Relaxed structures: Fe2Co2Ni3

In Fe2Co2Ni3, every Fe atom was replaced by Mn, Ru or W. Each began in the structure of Fe2Co2Ni3, and the atoms and the lattice relaxed within its symmetry.

Fe2Co2Ni3 (Cmmm), spin-polarized, unstable to distortion according to a learned potential, relaxed in PBEsol:
{"group": "Cmmm", "cell": {"a": 3.755, "b": 16.555, "c": 2.416}, "sites": [["Co", "4i", 0, 0.2138, 0], ["Fe", "4i", 0, 0.0731, 0], ["Ni", "2c", 0, 0.5, 0.5], ["Ni", "4j", 0, 0.3514, 0.5]]}

Mn2Co2Ni3 (Cmmm), spin-polarized, not the ground state, unstable to distortion according to a learned potential, relaxed in PBEsol:
{"group": "Cmmm", "cell": {"a": 3.764, "b": 16.459, "c": 2.392}, "sites": [["Co", "4i", 0, 0.2134, 0], ["Mn", "4i", 0, 0.0715, 0], ["Ni", "2c", 0, 0.5, 0.5], ["Ni", "4j", 0, 0.3522, 0.5]]}

Ru2Co2Ni3 (Cmmm), spin-polarized, unstable to distortion according to a learned potential, relaxed in PBEsol:
{"group": "Cmmm", "cell": {"a": 3.76, "b": 17.067, "c": 2.492}, "sites": [["Co", "4i", 0, 0.2155, 0], ["Ni", "2c", 0, 0.5, 0.5], ["Ni", "4j", 0, 0.3493, 0.5], ["Ru", "4i", 0, 0.0743, 0]]}

W2Co2Ni3 (Cmmm), spin-polarized, relaxed in PBEsol:
{"group": "Cmmm", "cell": {"a": 3.791, "b": 17.29, "c": 2.556}, "sites": [["Co", "4i", 0, 0.2164, 0], ["Ni", "2c", 0, 0.5, 0.5], ["Ni", "4j", 0, 0.3483, 0.5], ["W", "4i", 0, 0.0772, 0]]}

Ru2Co2Ni3 (Cmmm), held on the lattice of Fe2Co2Ni3, spin-polarized, relaxed in r2SCAN:
{"group": "Cmmm", "cell": {"a": 3.786, "b": 16.782, "c": 2.433}, "sites": [["Co", "4i", 0, 0.2164, 0], ["Ni", "2c", 0, 0.5, 0.5], ["Ni", "4j", 0, 0.3494, 0.5], ["Ru", "4i", 0, 0.0742, 0]]}

Ru2Co2Ni3 (Cmmm), held on the lattice of Fe2Co2Ni3, spin-polarized, relaxed in PBEsol:
{"group": "Cmmm", "cell": {"a": 3.756, "b": 16.555, "c": 2.416}, "sites": [["Co", "4i", 0, 0.2164, 0], ["Ni", "2c", 0, 0.5, 0.5], ["Ni", "4j", 0, 0.349, 0.5], ["Ru", "4i", 0, 0.0748, 0]]}
